Monoclinic Ca2Au2Cd3 from first principles

This crystal was modelled from Ca2Au2Ag3 (C2/m) by replacing Ag by Cd.

VASP relaxed the cell in r2SCAN, with PBE PAW potentials (Ca_sv, Cd, Au), a 500 eV cutoff, Gaussian smearing of 0.1 eV. A copy was also relaxed with PBEsol (GPAW), the machine-learned potential PET-MAD-S 1.6 and BEEF-vdW (VASP).

Computing times, on virtual CPUs of a shared Intel Xeon server
Method | k-points | One run
r2SCAN (VASP) | 9×9×5 | not given
r2SCAN (GPAW) | 9×9×5 | 3.7 min on 8 CPUs
PBEsol (GPAW) | 9×9×5 | 1.8 min on 6 CPUs
BEEF-vdW (VASP) | 9×9×5 | not given
PET-MAD-S 1.6 | n/a | under 1 s on 1 CPU
One run is the wall time to compute the 7-atom cell from scratch, at fixed geometry with those k-points, plus any analysis of its bands, orbitals and charges, which differs between methods.

BEEF-vdW is a GGA with nonlocal correlation for dispersion forces, fitted with surface chemistry in mind. The density of states is a broadened average over interpolated bands, and can be 20% or more from the value at the Fermi level itself.

Monoclinic, C2/m (No. 12), with a = 10.401 Å, b = 4.511 Å, c = 7.477 Å, β = 110.6°
Ca 4i (0.3589, 0, 0.218)
Cd 2a (0, 0, 0), 4i (0.1223, 0, 0.437)
Au 4i (0.6548, 0, 0.208)

Method | Formation energy (eV/atom) | Volume per atom (Å³) | Bulk modulus (GPa) | Density of states at E_F (states/eV per atom)
r2SCAN | −0.563 | 23.46 | n/a | 0.40
PBEsol | −0.532 | 22.62 | n/a | 0.43
PET-MAD-S 1.6 | −0.556 | 23.30 | 56 | n/a
BEEF-vdW | −0.510 | 25.11 | n/a | 0.45

It has no band gap in r2SCAN.

At 0 K, PET-MAD-S 1.6 finds no imaginary vibration in a supercell of 56 atoms.